Computed properties of Li4AgI5 (R-3m)

Li4AgI5 was modelled from Li4AgCl5 (R-3m; itself made from LiCl by substitution) by replacing Cl by I.

Method
Structure relaxed by PBE in the program VASP. Also run on that structure: r2SCAN (VASP). Relaxed separately: the machine-learned potential PET-MAD-S 1.6.

Computing times, on virtual CPUs of a shared server
Method | k-points | One run
PBE (VASP) | 7×7×7 | 3.8 min on 4 CPUs
r2SCAN (VASP) | 7×7×7 | 32 min on 4 CPUs
PET-MAD-S 1.6 | n/a | under 1 s on 1 CPU
One run is the wall time to compute the 10-atom cell from scratch, at fixed geometry with those k-points, plus any analysis of its bands, orbitals and charges, which differs between methods.

Spin-orbit coupling is left out of the properties listed below, though the crystal holds I. The formation energy's elemental references include the I2 molecule.

Structure
data_Li4AgI5
_symmetry_space_group_name_H-M 'R-3m'
_symmetry_Int_Tables_number 166
_cell_length_a 4.287
_cell_length_b 4.287
_cell_length_c 52.361
_cell_angle_alpha 90
_cell_angle_beta 90
_cell_angle_gamma 120
loop_
_atom_site_label
_atom_site_fract_x
_atom_site_fract_y
_atom_site_fract_z
Li1 0 0 0.1997
Li2 0 0 0.401
I1 0 0 0.1006
I2 0 0 0.2988
I3 0 0 0.5
Ag1 0 0 0

Li has 6 I at 3.02 Å; Ag has 6 I at 3.07 Å.

Stability
At 0 K, PET-MAD-S 1.6 finds no imaginary vibration in a supercell of 40 atoms.

Properties
Property | PBE | PET-MAD-S 1.6 | r2SCAN
Band gap (eV) | 2.63 | n/a | 3.15
Formation energy (eV/atom) | −1.088 | −1.280 | n/a
Volume per atom (Å³) | 27.78 | 27.31 | n/a
Bulk modulus (GPa) | n/a | 24 | n/a
Harmonic-mean electron mass (m_e) | 0.637 | n/a | 0.660
Harmonic-mean hole mass (m_e) | 0.97 | n/a | 1.02

In PBE the gap is indirect; the valence edge is mainly I p and Ag d; the conduction edge is mainly Ag s.